Relaxed structures: In2Al5AsSb6

One point defect at a time was put into In2Al5AsSb6: In vacancy (site 2 of 2); In-on-Sb antisite (site 5 of 6); In interstitial. The perfect cell has 28 atoms. Its lattice was held, and the atoms relaxed.

A neutral In vacancy (site 2 of 2) in In2Al5AsSb6 (P1), 28-atom cell, relaxed in PBEsol:
27
Lattice="0.0001 -8.7722 0.0004 -9.4962 -2.193 -0.019 3.9785 4.3865 -9.9204" pbc="T T T"
Sb 2.428 -2.192 -9.703
Sb 2.411 2.174 -9.687
Al -2.042 -4.387 -8.701
Al -1.934 -0.02 -8.635
Sb -3.511 -6.612 -8.271
Sb -3.528 -2.182 -8.245
In 1.497 -2.083 -7.019
In 1.388 2.054 -7.018
Sb -0.152 -4.373 -6.805
Sb -0.393 -0.058 -6.376
Al -4.397 -6.628 -5.7
Al -4.354 -2.161 -5.663
Sb -5.808 -4.385 -5.198
Sb -5.926 -0.02 -5.249
In -1.14 -4.375 -4.151
Sb -2.428 -6.945 -3.861
Sb -2.383 -1.769 -3.874
Al -6.886 -8.846 -2.714
Al -6.866 -4.302 -2.697
Sb 0.931 0.001 -2.653
Sb -8.32 -6.569 -2.499
Al -3.681 -6.586 -1.474
Al -3.658 -2.135 -1.457
As -5 -8.76 -1.063
As -4.939 -4.351 -1.064
Al -0.018 -4.388 -0.09
Al -0.034 -0.014 -0.134

A neutral In-on-Sb antisite (site 5 of 6) in In2Al5AsSb6 (P1), 28-atom cell, relaxed in PBEsol:
28
Lattice="0.0001 -8.7722 0.0004 -9.4962 -2.193 -0.019 3.9785 4.3865 -9.9204" pbc="T T T"
Sb 2.458 2.181 -9.753
Sb 2.455 -2.188 -9.72
Al -2.021 -4.408 -8.674
Al -2.078 0 -8.692
Sb -3.542 -6.566 -8.278
Sb -3.519 -2.224 -8.263
In 1.443 -2.21 -7.097
In 1.662 2.128 -7.06
Sb -0.121 -4.476 -6.81
Sb -0.175 0.026 -6.833
Al -4.471 -6.555 -5.78
Al -4.522 -2.221 -5.807
Sb -5.951 -4.395 -5.258
In -5.839 0.024 -5.117
In -0.98 -4.346 -4.161
In -1.019 0.026 -4.166
Sb -2.696 -6.532 -3.809
Sb -2.733 -2.167 -3.823
Al -6.768 -8.769 -2.664
Al -6.811 -4.374 -2.711
Sb -8.278 -6.575 -2.426
Sb -8.305 -2.177 -2.44
Al -3.703 -6.569 -1.347
Al -3.722 -2.194 -1.35
As -4.94 -8.767 -0.977
As -4.985 -4.382 -1.017
Al -0.025 -4.389 -0.075
Al -0.049 -0.005 -0.077

A neutral In interstitial in In2Al5AsSb6 (P1), 28-atom cell, relaxed in PBEsol:
29
Lattice="0.0001 -8.7722 0.0004 -9.4962 -2.193 -0.019 3.9785 4.3865 -9.9204" pbc="T T T"
Sb 2.416 2.23 -9.751
Sb 2.393 -2.074 -9.724
Al -2.219 0.043 -8.777
Al -2.062 -4.269 -8.724
Sb -3.513 -6.464 -8.292
Sb -3.618 -2.152 -8.256
In 2.878 -4.312 -7.46
In 1.318 2.005 -7.063
In 1.325 -1.861 -7.02
Sb -0.197 -4.31 -6.831
Sb -0.582 0.069 -6.699
Al -4.382 -6.508 -5.694
Al -4.434 -2.115 -5.717
Sb -5.913 0.039 -5.252
Sb -5.9 -4.278 -5.24
In -0.975 -4.297 -4.146
In -1.123 0.071 -3.951
Sb -2.685 -6.44 -3.681
Sb -2.715 -2.171 -3.719
Al -6.774 -8.689 -2.717
Al -6.783 -4.327 -2.715
Sb -8.246 -2.12 -2.506
Sb -8.268 -6.511 -2.445
Al -3.803 -6.488 -1.286
Al -3.8 -2.131 -1.304
As -4.98 -8.694 -1.023
As -5.012 -4.31 -1
Al -0.026 -8.676 -0.177
Al -0.054 -4.325 -0.111
